Relaxed structures: SrCaMo2O8

In SrCaMo2O8, every Sr atom was replaced by Cd, Ba or Pb. Each began in the structure of SrCaMo2O8, and the atoms and the lattice relaxed within its symmetry.

SrCaMo2O8 (I-4), relaxed in BEEF-vdW (VASP):
{"group": "I-4", "cell": {"a": 5.41, "c": 11.986}, "sites": [["Ca", "2d", 0, 0.5, 0.75], ["Mo", "2b", 0, 0, 0.5], ["Mo", "2c", 0, 0.5, 0.25], ["O", "8g", 0.1315, 0.2414, 0.5829], ["O", "8g", 0.1446, 0.7385, 0.1701], ["Sr", "2a", 0, 0, 0]]}

CaCdMo2O8 (I-4), relaxed in r2SCAN (VASP):
{"group": "I-4", "cell": {"a": 5.206, "c": 11.288}, "sites": [["Ca", "2d", 0, 0.5, 0.75], ["Cd", "2a", 0, 0, 0], ["Mo", "2b", 0, 0, 0.5], ["Mo", "2c", 0, 0.5, 0.25], ["O", "8g", 0.1525, 0.7432, 0.1639], ["O", "8g", 0.1554, 0.2421, 0.5855]]}

BaCaMo2O8 (I-4), relaxed in r2SCAN (VASP):
{"group": "I-4", "cell": {"a": 5.449, "c": 12.049}, "sites": [["Ba", "2a", 0, 0, 0], ["Ca", "2d", 0, 0.5, 0.75], ["Mo", "2b", 0, 0, 0.5], ["Mo", "2c", 0, 0.5, 0.25], ["O", "8g", 0.1199, 0.2401, 0.5842], ["O", "8g", 0.1521, 0.7311, 0.1722]]}

CaPbMo2O8 (I-4), relaxed in BEEF-vdW (VASP):
{"group": "I-4", "cell": {"a": 5.434, "c": 12.055}, "sites": [["Ca", "2d", 0, 0.5, 0.75], ["Mo", "2b", 0, 0, 0.5], ["Mo", "2c", 0, 0.5, 0.25], ["O", "8g", 0.1294, 0.2402, 0.5833], ["O", "8g", 0.1471, 0.7367, 0.1712], ["Pb", "2a", 0, 0, 0]]}

CaCdMo2O8 (I-4), held on the lattice of SrCaMo2O8, relaxed in r2SCAN (VASP):
{"group": "I-4", "cell": {"a": 5.332, "c": 11.689}, "sites": [["Ca", "2d", 0, 0.5, 0.75], ["Cd", "2a", 0, 0, 0], ["Mo", "2b", 0, 0, 0.5], ["Mo", "2c", 0, 0.5, 0.25], ["O", "8g", 0.1426, 0.7424, 0.1667], ["O", "8g", 0.1463, 0.241, 0.5828]]}

CaCdMo2O8 (I-4), held on the lattice of SrCaMo2O8, relaxed in PBEsol (VASP):
{"group": "I-4", "cell": {"a": 5.305, "c": 11.604}, "sites": [["Ca", "2d", 0, 0.5, 0.75], ["Cd", "2a", 0, 0, 0], ["Mo", "2b", 0, 0, 0.5], ["Mo", "2c", 0, 0.5, 0.25], ["O", "8g", 0.1437, 0.7431, 0.1659], ["O", "8g", 0.1468, 0.2417, 0.5837]]}
